Orthorhombic CrMn4GeC from first principles

The starting structure is that of MoMn4SiC (Cmc21), with Mo replaced by Cr, and Si replaced by Ge.

Method
VASP relaxed the atoms and the lattice in PBE, with PBE PAW potentials (C, Cr_pv, Mn_pv, Ge_d), a 520 eV cutoff, Gaussian smearing of 0.1 eV and 4×4×4 k-points along the computed cell's own vectors. The spins are collinear and spin–orbit coupling is left out, so no moment has an orbital part. An atom's moment is the part within a sphere round it, so the atoms' moments needn't add up to the cell's. In a test, such moments on V to Ni lay typically 0.2 to 0.4 μB from measured ordered moments.

Computing times, on virtual CPUs of a shared server
Method | k-points | Work | Runs | Total CPU time
PBE (VASP) | 4×4×4 | 1 cell of 28 atoms, relaxed | 5 | 45 h
A total includes any relaxation, mostly from another method's geometry, and further runs for band edges, spin states, other properties or references, whose cells and meshes can differ.

The PBE formation energy is against the pure elements, each relaxed by the same method, and has no fitted corrections. In a test on known compounds, such values lay typically 0.05 eV per atom from measured enthalpies, and over 0.18 in one case of ten. It doesn't show whether the crystal is stable against other compounds.

Structure
The crystal is orthorhombic, Cmc21 (No. 36), with a = 10.256 Å, b = 7.995 Å, c = 7.638 Å. These and the sites are of the conventional cell, and the computed one has 28 atoms.

Element | Site | Position | Spin moment in PBE (μB)
C | 4a | 0, 0.1875, 0.6194 | 0.07
C | 4a | 0, 0.1987, 0.0439 | −0.03
Cr | 8b | 0.3565, 0.1617, 0.0248 | −1.83
Mn | 8b | 0.3820, 0.3242, 0.3331 | −0.88
Mn | 8b | 0.1208, 0.0046, 0.0824 | −0.72
Mn | 4a | 0, 0.5466, 0.3505 | 2.98
Mn | 4a | 0, 0.1346, 0.3362 | 2.36
Mn | 8b | 0.1506, 0.3366, 0.1440 | 2.66
Ge | 8b | 0.2527, 0.0811, 0.3323 | 0.00

Results
Net spin moment of the 28-atom cell: PBE gives 7.66 μB
Formation energy: PBE gives −0.060 eV/atom
Volume: PBE gives 11.18 Å³ per atom

In PBE the state given has antiparallel spins that don't cancel, and no gap or one of under 0.1 eV. Its spins started with sizes of 3 μB on Cr and 4 μB on Mn. The crystal was relaxed from a start with parallel spins. No other order was tried, so the true one is left open. The relaxation kept the symmetry of the atoms and their starting spins. Any distortions of under 0.02 Å were then averaged out.